Relaxed structures: Zn3WN4

Biaxial strain was applied to Zn3WN4 in the (100) plane. Positive strain is tensile. Indices refer to the conventional cell of the ordered crystal (Pmn21). On the hexagonal axes of the simpler crystal in which Zn and W aren't told apart, (100) is of the type {11-20}. The atoms and the rest of the lattice relaxed, so that the only stress is the imposed one.

Zn3WN4 (Pmn21), -1.2% biaxial strain in the (100) plane, relaxed in PBEsol (VASP):
{"group": "Pmn2_1", "cell": {"a": 6.571, "b": 5.553, "c": 5.242}, "sites": [["N", "2a", 0, 0.3512, 0.1127], ["N", "2a", 0, 0.6712, 0.5837], ["N", "4b", 0.2375, 0.8257, 0.1136], ["W", "2a", 0, 0.6699, 0.2286], ["Zn", "2a", 0, 0.3286, 0.7279], ["Zn", "4b", 0.2489, 0.1691, 0.2296]]}

Zn3WN4 (Pmn21), -2.4% biaxial strain in the (100) plane, relaxed in PBEsol (VASP):
{"group": "Pmn2_1", "cell": {"a": 6.651, "b": 5.485, "c": 5.179}, "sites": [["N", "2a", 0, 0.3472, 0.1133], ["N", "2a", 0, 0.6718, 0.5867], ["N", "4b", 0.2372, 0.8237, 0.1146], ["W", "2a", 0, 0.6699, 0.228], ["Zn", "2a", 0, 0.3242, 0.7257], ["Zn", "4b", 0.2492, 0.1706, 0.2282]]}

Zn3WN4 (Pmn21), -3.6% biaxial strain in the (100) plane, relaxed in PBEsol (VASP):
{"group": "Pmn2_1", "cell": {"a": 6.734, "b": 5.418, "c": 5.115}, "sites": [["N", "2a", 0, 0.3429, 0.1142], ["N", "2a", 0, 0.6728, 0.5899], ["N", "4b", 0.2369, 0.8214, 0.1158], ["W", "2a", 0, 0.6698, 0.2273], ["Zn", "2a", 0, 0.3196, 0.7231], ["Zn", "4b", 0.2495, 0.1722, 0.2265]]}

Zn3WN4 (Pmn21), -3.6% biaxial strain in the (100) plane, other dimensions held, relaxed in PBEsol (VASP):
{"group": "Pmn2_1", "cell": {"a": 6.496, "b": 5.418, "c": 5.115}, "sites": [["N", "2a", 0, 0.3453, 0.1116], ["N", "2a", 0, 0.6701, 0.5892], ["N", "4b", 0.2396, 0.8261, 0.1132], ["W", "2a", 0, 0.6696, 0.228], ["Zn", "2a", 0, 0.3238, 0.7266], ["Zn", "4b", 0.2494, 0.1704, 0.2288]]}
